Relaxed structures: K2CdGeSe4

In K2CdGeSe4, every Se atom was replaced by S or Te. Each began in the structure of K2CdGeSe4, and the atoms and the lattice relaxed within its symmetry.

K2CdGeSe4 (I-4), relaxed in r2SCAN (our DFT code):
{"group": "I-4", "cell": {"a": 7.57, "c": 8.586}, "sites": [["Cd", "2b", 0, 0, 0.5], ["Ge", "2c", 0, 0.5, 0.25], ["K", "2a", 0, 0, 0], ["K", "2d", 0, 0.5, 0.75], ["Se", "8g", 0.1611, 0.7149, 0.3911]]}

K2CdGeSe4 (I-4), relaxed in rev-vdW-DF2 (VASP):
{"group": "I-4", "cell": {"a": 7.63, "c": 8.366}, "sites": [["Cd", "2b", 0, 0, 0.5], ["Ge", "2c", 0, 0.5, 0.25], ["K", "2a", 0, 0, 0], ["K", "2d", 0, 0.5, 0.75], ["Se", "8g", 0.1655, 0.7159, 0.3943]]}

K2CdGeSe4 (I-4), relaxed in r2SCAN+SOC (our DFT code):
{"group": "I-4", "cell": {"a": 7.57, "c": 8.585}, "sites": [["Cd", "2b", 0, 0, 0.5], ["Ge", "2c", 0, 0.5, 0.25], ["K", "2a", 0, 0, 0], ["K", "2d", 0, 0.5, 0.75], ["Se", "8g", 0.1612, 0.7151, 0.391]]}

K2CdGeSe4 (I-4), relaxed in rMS-RPBEl (VASP):
{"group": "I-4", "cell": {"a": 7.666, "c": 9.055}, "sites": [["Cd", "2b", 0, 0, 0.5], ["Ge", "2c", 0, 0.5, 0.25], ["K", "2a", 0, 0, 0], ["K", "2d", 0, 0.5, 0.75], ["Se", "8g", 0.1547, 0.7159, 0.3875]]}

K2CdGeSe4 (I-4), relaxed in LDA (CP2K):
{"group": "I-4", "cell": {"a": 7.471, "c": 8.159}, "sites": [["Cd", "2b", 0, 0, 0.5], ["Ge", "2c", 0, 0.5, 0.25], ["K", "2a", 0, 0, 0], ["K", "2d", 0, 0.5, 0.75], ["Se", "8g", 0.1658, 0.7144, 0.3956]]}

K2CdGeS4 (I-4), relaxed in PBEsol (our DFT code):
{"group": "I-4", "cell": {"a": 7.153, "c": 8.268}, "sites": [["Cd", "2b", 0, 0, 0.5], ["Ge", "2c", 0, 0.5, 0.25], ["K", "2a", 0, 0, 0], ["K", "2d", 0, 0.5, 0.75], ["S", "8g", 0.1598, 0.7151, 0.3875]]}

K2CdGeS4 (I-4), relaxed in rev-vdW-DF2 (VASP):
{"group": "I-4", "cell": {"a": 7.243, "c": 8.159}, "sites": [["Cd", "2b", 0, 0, 0.5], ["Ge", "2c", 0, 0.5, 0.25], ["K", "2a", 0, 0, 0], ["K", "2d", 0, 0.5, 0.75], ["S", "8g", 0.1625, 0.7143, 0.3892]]}

K2CdGeS4 (I-4), relaxed in r2SCAN+SOC (our DFT code):
{"group": "I-4", "cell": {"a": 7.199, "c": 8.348}, "sites": [["Cd", "2b", 0, 0, 0.5], ["Ge", "2c", 0, 0.5, 0.25], ["K", "2a", 0, 0, 0], ["K", "2d", 0, 0.5, 0.75], ["S", "8g", 0.1577, 0.7133, 0.3867]]}

K2CdGeS4 (I-4), relaxed in rMS-RPBEl (VASP):
{"group": "I-4", "cell": {"a": 7.257, "c": 8.917}, "sites": [["Cd", "2b", 0, 0, 0.5], ["Ge", "2c", 0, 0.5, 0.25], ["K", "2a", 0, 0, 0], ["K", "2d", 0, 0.5, 0.75], ["S", "8g", 0.1519, 0.7145, 0.3814]]}

K2CdGeS4 (I-4), relaxed in HSE06 (VASP):
{"group": "I-4", "cell": {"a": 7.162, "c": 8.609}, "sites": [["Cd", "2b", 0, 0, 0.5], ["Ge", "2c", 0, 0.5, 0.25], ["K", "2a", 0, 0, 0], ["K", "2d", 0, 0.5, 0.75], ["S", "8g", 0.1571, 0.7135, 0.3834]]}

K2CdGeS4 (I-4), relaxed in LDA (CP2K):
{"group": "I-4", "cell": {"a": 7.106, "c": 7.96}, "sites": [["Cd", "2b", 0, 0, 0.5], ["Ge", "2c", 0, 0.5, 0.25], ["K", "2a", 0, 0, 0], ["K", "2d", 0, 0.5, 0.75], ["S", "8g", 0.1626, 0.7125, 0.39]]}

K2CdGeTe4 (I-4), relaxed in PBEsol (our DFT code):
{"group": "I-4", "cell": {"a": 8.14, "c": 8.865}, "sites": [["Cd", "2b", 0, 0, 0.5], ["Ge", "2c", 0, 0.5, 0.25], ["K", "2a", 0, 0, 0], ["K", "2d", 0, 0.5, 0.75], ["Te", "8g", 0.1647, 0.7202, 0.3977]]}

K2CdGeTe4 (I-4), relaxed in rev-vdW-DF2 (VASP):
{"group": "I-4", "cell": {"a": 8.228, "c": 8.815}, "sites": [["Cd", "2b", 0, 0, 0.5], ["Ge", "2c", 0, 0.5, 0.25], ["K", "2a", 0, 0, 0], ["K", "2d", 0, 0.5, 0.75], ["Te", "8g", 0.1679, 0.7201, 0.3986]]}

K2CdGeTe4 (I-4), relaxed in r2SCAN+SOC (our DFT code):
{"group": "I-4", "cell": {"a": 8.179, "c": 9.146}, "sites": [["Cd", "2b", 0, 0, 0.5], ["Ge", "2c", 0, 0.5, 0.25], ["K", "2a", 0, 0, 0], ["K", "2d", 0, 0.5, 0.75], ["Te", "8g", 0.164, 0.7193, 0.3946]]}

K2CdGeTe4 (I-4), relaxed in rMS-RPBEl (VASP):
{"group": "I-4", "cell": {"a": 8.26, "c": 9.623}, "sites": [["Cd", "2b", 0, 0, 0.5], ["Ge", "2c", 0, 0.5, 0.25], ["K", "2a", 0, 0, 0], ["K", "2d", 0, 0.5, 0.75], ["Te", "8g", 0.1562, 0.7206, 0.3915]]}

K2CdGeTe4 (I-4), relaxed in HSE06 (VASP):
{"group": "I-4", "cell": {"a": 8.148, "c": 9.34}, "sites": [["Cd", "2b", 0, 0, 0.5], ["Ge", "2c", 0, 0.5, 0.25], ["K", "2a", 0, 0, 0], ["K", "2d", 0, 0.5, 0.75], ["Te", "8g", 0.1626, 0.7182, 0.3928]]}

K2CdGeTe4 (I-4), relaxed in LDA (CP2K):
{"group": "I-4", "cell": {"a": 8.077, "c": 8.594}, "sites": [["Cd", "2b", 0, 0, 0.5], ["Ge", "2c", 0, 0.5, 0.25], ["K", "2a", 0, 0, 0], ["K", "2d", 0, 0.5, 0.75], ["Te", "8g", 0.1685, 0.7183, 0.4005]]}

K2CdGeS4 (I-4), held on the lattice of K2CdGeSe4, relaxed in r2SCAN (our DFT code):
{"group": "I-4", "cell": {"a": 7.57, "c": 8.586}, "sites": [["Cd", "2b", 0, 0, 0.5], ["Ge", "2c", 0, 0.5, 0.25], ["K", "2a", 0, 0, 0], ["K", "2d", 0, 0.5, 0.75], ["S", "8g", 0.1401, 0.7092, 0.3904]]}

K2CdGeS4 (I-4), held on the lattice of K2CdGeSe4, relaxed in PBEsol (our DFT code):
{"group": "I-4", "cell": {"a": 7.537, "c": 8.437}, "sites": [["Cd", "2b", 0, 0, 0.5], ["Ge", "2c", 0, 0.5, 0.25], ["K", "2a", 0, 0, 0], ["K", "2d", 0, 0.5, 0.75], ["S", "8g", 0.1411, 0.7106, 0.3927]]}

K2CdGeS4 (I-4), held on the lattice of K2CdGeSe4, relaxed in rev-vdW-DF2 (VASP):
{"group": "I-4", "cell": {"a": 7.63, "c": 8.366}, "sites": [["Cd", "2b", 0, 0, 0.5], ["Ge", "2c", 0, 0.5, 0.25], ["K", "2a", 0, 0, 0], ["K", "2d", 0, 0.5, 0.75], ["S", "8g", 0.1447, 0.7094, 0.3943]]}

K2CdGeS4 (I-4), held on the lattice of K2CdGeSe4, relaxed in r2SCAN+SOC (our DFT code):
{"group": "I-4", "cell": {"a": 7.57, "c": 8.585}, "sites": [["Cd", "2b", 0, 0, 0.5], ["Ge", "2c", 0, 0.5, 0.25], ["K", "2a", 0, 0, 0], ["K", "2d", 0, 0.5, 0.75], ["S", "8g", 0.1401, 0.7092, 0.3904]]}

K2CdGeS4 (I-4), held on the lattice of K2CdGeSe4, relaxed in rMS-RPBEl (VASP):
{"group": "I-4", "cell": {"a": 7.665, "c": 9.056}, "sites": [["Cd", "2b", 0, 0, 0.5], ["Ge", "2c", 0, 0.5, 0.25], ["K", "2a", 0, 0, 0], ["K", "2d", 0, 0.5, 0.75], ["S", "8g", 0.1346, 0.7103, 0.3852]]}

K2CdGeS4 (I-4), held on the lattice of K2CdGeSe4, relaxed in HSE06 (VASP):
{"group": "I-4", "cell": {"a": 7.543, "c": 8.822}, "sites": [["Cd", "2b", 0, 0, 0.5], ["Ge", "2c", 0, 0.5, 0.25], ["K", "2a", 0, 0, 0], ["K", "2d", 0, 0.5, 0.75], ["S", "8g", 0.1392, 0.709, 0.3874]]}

K2CdGeS4 (I-4), held on the lattice of K2CdGeSe4, relaxed in LDA (CP2K):
{"group": "I-4", "cell": {"a": 7.471, "c": 8.161}, "sites": [["Cd", "2b", 0, 0, 0.5], ["Ge", "2c", 0, 0.5, 0.25], ["K", "2a", 0, 0, 0], ["K", "2d", 0, 0.5, 0.75], ["S", "8g", 0.1452, 0.7077, 0.3953]]}
